Tetragonal LaRhGe from first principles

This crystal was built from LaRuGe (P4/nmm) by replacing Ru by Rh.

Method
r2SCAN: meta-GGA DFT, gave the structure
PBEsol: plane-wave DFT, relaxed for itself

Computing times, on virtual CPUs of a shared AMD EPYC server
Method | k-points | One run
r2SCAN | 9×9×5 | 34 s on 1 CPU
PBEsol | 9×9×5 | 19 s on 1 CPU
r2SCAN+rVV10 | 9×9×5 | 23 s on 1 CPU
HSE06 | 7×7×4 | 43 s on 4 CPUs
PBEsol+DMFT (w2dynamics) | 8×8×6 | not given
One run is the wall time to compute the 6-atom cell from scratch, at fixed geometry with those k-points, plus any analysis of its bands, orbitals and charges, which differs between methods. DMFT's k-points and times are for primitive cells, which can have fewer atoms, and one run covers its bands and all the iterations of its loop.

The plasma energy is the unscreened one, from the bands' slopes on the Fermi surface, which was sampled on a fine grid of its own, and not on the k-mesh. It is not the plasmon's energy, which is shifted by transitions between bands. Among metals that have been measured, Drude fits to optical data mostly come within 10% of such values for simple and noble metals. They are up to about 40% lower for transition metals and their compounds, and lower still for strongly correlated ones. The mean over directions is a root mean square. The resistivity is only the part that phonons cause in a perfect, ordered crystal, by the Boltzmann equation with harmonic phonons and no thermal expansion. In tests, half of 74 compounds measured 1.1 to 2 times r2SCAN's value, or 1.2 to 2.1 times PBEsol's, in part from their defects. A quarter measured more, carbides often several times as much, and a few about a third less than was computed. The mean over directions is the inverse of the mean conductivity, and is near a polycrystal's value.

Structure
The crystal is tetragonal (P4/nmm). Its primitive cell in extended XYZ format, in Å:
6
Lattice="4.2283 0 0 0 4.2283 0 0 0 7.4032" pbc="T T T"
Ge 2.114 0 5.988
Ge 0 2.114 1.416
Rh 0 0 0
Rh 2.114 2.114 0
La 2.114 0 2.303
La 0 2.114 5.1

Stability
At 0 K, r2SCAN finds no imaginary vibration in a supercell of 108 atoms.

Properties
Method | Formation energy (eV/atom) | Volume per atom (Å³) | Resistivity from phonons at 300 K (mean over directions), in μΩ cm | Drude plasma energy (mean over directions), in eV
r2SCAN | −0.930 | 22.06 | n/a | 2.06
PBEsol | −0.889 | 21.15 | 58.1 | 2.45

It has no band gap in r2SCAN, and the states at the Fermi level are mainly La d and Rh d. It has none in HSE06 either. Dynamical mean-field theory (PBEsol+DMFT in w2dynamics; U = 4.5 eV and J = 0.67 eV on Rh d; no 4f states) describes the paramagnet at 600 K. Such results depend on U and J. The paramagnet is a Fermi liquid. It has a mass enhancement of 1.1 and no large unscreened d moment.